Computed properties of Cs2PbCdBr2Cl4 (P4/mmm)

This crystal was derived from Cs2PbCdCl6 (P4/mmm; itself made from CsPbCl3 by substitution) by replacing 33.3% of the Cl by Br in an ordered pattern.

How was it computed?
VASP relaxed the cell in PBE, with PBE PAW potentials (Cl, Br, Cd, Cs_sv, Pb_d), a 450 eV cutoff, Gaussian smearing of 0.02 eV. That geometry also served for the hybrid HSE06@PBE (GPAW). A copy was also relaxed with the machine-learned potential PET-OMat-S.

Computing times, on virtual CPUs of a shared server
Method | k-points | One run
PBE (VASP) | 3×3×5 | not given
HSE06@PBE (GPAW) | 2×2×3 | 78 s on 4 CPUs
PET-OMat-S | n/a | under 1 s on 1 CPU
One run is the wall time to compute the 10-atom cell from scratch, at fixed geometry with those k-points, plus any analysis of its bands, orbitals and charges, which differs between methods.

A machine-learned potential finds that this structure, once disturbed, distorts and gains at least 8 meV per atom. The HSE06@PBE k-mesh misses a band edge, which was reached by a step of 0.33 eV along the PBE bands. Spin-orbit coupling is left out of the properties listed below, though the crystal holds Pb. The formation energy's elemental references include the Br2 molecule.

What does the calculation predict?
Property | PBE | HSE06@PBE | PET-OMat-S
Band gap (eV) | 1.87 | 2.72 | n/a
Formation energy (eV/atom) | −1.470 | n/a | −1.582
Volume per atom (Å³) | 35.60 | n/a | 35.67
Bulk modulus (GPa) | n/a | n/a | 24

In PBE the gap is indirect; the valence edge is mainly Cl p, Br p and Pb s; the conduction edge is mainly Cd s and Pb p.

What is known of its stability?
At 0 K, PET-OMat-S finds it unstable, with imaginary vibration at the zone centre (down to 38i cm⁻¹).

Where are the atoms?
The crystal is tetragonal (P4/mmm). Its primitive cell in POSCAR format:
Cs2PbCdBr2Cl4
1.0
7.7809 0 0
0 7.7809 0
0 0 5.8799
Cl Br Cd Cs Pb
4 2 1 2 1
Direct
0.7608 0.7608 0.5
0.2392 0.7608 0.5
0.2392 0.2392 0.5
0.7608 0.2392 0.5
0 0 0
0.5 0.5 0
0 0 0.5
0 0.5 0
0.5 0 0
0.5 0.5 0.5